Relaxed structures: HfMoWTiO8

In HfMoWTiO8, every Hf atom was replaced by Zr, Nb or Ru. Each began in the structure of HfMoWTiO8, and the atoms and the lattice relaxed within its symmetry.

HfMoWTiO8 (Pm), spin-polarized, relaxed in AM05 (SIESTA):
{"group": "Pm", "cell": {"a": 4.784, "b": 2.972, "c": 9.595, "beta": 91.39}, "sites": [["Hf", "1a", 0.4947, 0, 0.5029], ["Mo", "1b", 0.0008, 0.5, 0.759], ["O", "1a", 0.1986, 0, 0.6536], ["O", "1a", 0.2117, 0, 0.1492], ["O", "1a", 0.7894, 0, 0.8566], ["O", "1a", 0.8103, 0, 0.3479], ["O", "1b", 0.2918, 0.5, 0.3908], ["O", "1b", 0.3014, 0.5, 0.9065], ["O", "1b", 0.7041, 0.5, 0.6016], ["O", "1b", 0.7057, 0.5, 0.0999], ["Ti", "1a", 0.4982, 0, 0.9931], ["W", "1b", 0.9933, 0.5, 0.2388]]}

ZrMoWTiO8 (Pm), spin-polarized, relaxed in AM05 (SIESTA):
{"group": "Pm", "cell": {"a": 4.792, "b": 2.982, "c": 9.618, "beta": 91.43}, "sites": [["Mo", "1b", 0.0005, 0.5, 0.7603], ["O", "1a", 0.1975, 0, 0.656], ["O", "1a", 0.209, 0, 0.1476], ["O", "1a", 0.7903, 0, 0.8575], ["O", "1a", 0.8116, 0, 0.3451], ["O", "1b", 0.2892, 0.5, 0.3889], ["O", "1b", 0.3027, 0.5, 0.9072], ["O", "1b", 0.7045, 0.5, 0.0994], ["O", "1b", 0.7073, 0.5, 0.6034], ["Ti", "1a", 0.4988, 0, 0.9932], ["W", "1b", 0.9943, 0.5, 0.2379], ["Zr", "1a", 0.4944, 0, 0.5034]]}

NbMoWTiO8 (Pm), relaxed in AM05 (SIESTA):
{"group": "Pm", "cell": {"a": 4.848, "b": 2.82, "c": 9.705, "beta": 91.26}, "sites": [["Mo", "1b", 0.0029, 0.5, 0.7562], ["Nb", "1a", 0.4953, 0, 0.5028], ["O", "1a", 0.2035, 0, 0.1422], ["O", "1a", 0.2184, 0, 0.6487], ["O", "1a", 0.7849, 0, 0.3496], ["O", "1a", 0.7949, 0, 0.8607], ["O", "1b", 0.2732, 0.5, 0.3889], ["O", "1b", 0.3087, 0.5, 0.9028], ["O", "1b", 0.6979, 0.5, 0.1027], ["O", "1b", 0.7236, 0.5, 0.6078], ["Ti", "1a", 0.5034, 0, 0.995], ["W", "1b", 0.9932, 0.5, 0.2424]]}

RuMoWTiO8 (Pm), spin-polarized, relaxed in AM05 (SIESTA):
{"group": "Pm", "cell": {"a": 4.774, "b": 2.854, "c": 9.492, "beta": 91.15}, "sites": [["Mo", "1b", 0.9987, 0.5, 0.7456], ["O", "1a", 0.1911, 0, 0.1404], ["O", "1a", 0.2149, 0, 0.6497], ["O", "1a", 0.7852, 0, 0.3502], ["O", "1a", 0.8079, 0, 0.8614], ["O", "1b", 0.2794, 0.5, 0.3918], ["O", "1b", 0.3146, 0.5, 0.8993], ["O", "1b", 0.6907, 0.5, 0.1045], ["O", "1b", 0.714, 0.5, 0.607], ["Ru", "1a", 0.4998, 0, 0.5028], ["Ti", "1a", 0.5048, 0, 0.9954], ["W", "1b", 0.9988, 0.5, 0.2519]]}

RuMoWTiO8 (Pm), held on the lattice of HfMoWTiO8, relaxed in PBEsol (VASP):
{"group": "Pm", "cell": {"a": 4.777, "b": 2.97, "c": 9.584, "beta": 91.36}, "sites": [["Mo", "1b", 0.9964, 0.5, 0.7434], ["O", "1a", 0.1916, 0, 0.1476], ["O", "1a", 0.2089, 0, 0.6511], ["O", "1a", 0.7905, 0, 0.3478], ["O", "1a", 0.804, 0, 0.8553], ["O", "1b", 0.2797, 0.5, 0.3941], ["O", "1b", 0.3142, 0.5, 0.9034], ["O", "1b", 0.6958, 0.5, 0.1014], ["O", "1b", 0.7111, 0.5, 0.6055], ["Ru", "1a", 0.4992, 0, 0.504], ["Ti", "1a", 0.5079, 0, 0.9933], ["W", "1b", 0.0005, 0.5, 0.2532]]}

RuMoWTiO8 (Pm), held on the lattice of HfMoWTiO8, relaxed in AM05 (SIESTA):
{"group": "Pm", "cell": {"a": 4.782, "b": 2.973, "c": 9.594, "beta": 91.37}, "sites": [["Mo", "1b", 0.9967, 0.5, 0.7432], ["O", "1a", 0.1892, 0, 0.1482], ["O", "1a", 0.2087, 0, 0.6509], ["O", "1a", 0.791, 0, 0.3473], ["O", "1a", 0.8052, 0, 0.8556], ["O", "1b", 0.2793, 0.5, 0.3941], ["O", "1b", 0.3155, 0.5, 0.9037], ["O", "1b", 0.6949, 0.5, 0.1016], ["O", "1b", 0.7107, 0.5, 0.6049], ["Ru", "1a", 0.4993, 0, 0.5039], ["Ti", "1a", 0.5093, 0, 0.9929], ["W", "1b", 0.0004, 0.5, 0.2535]]}
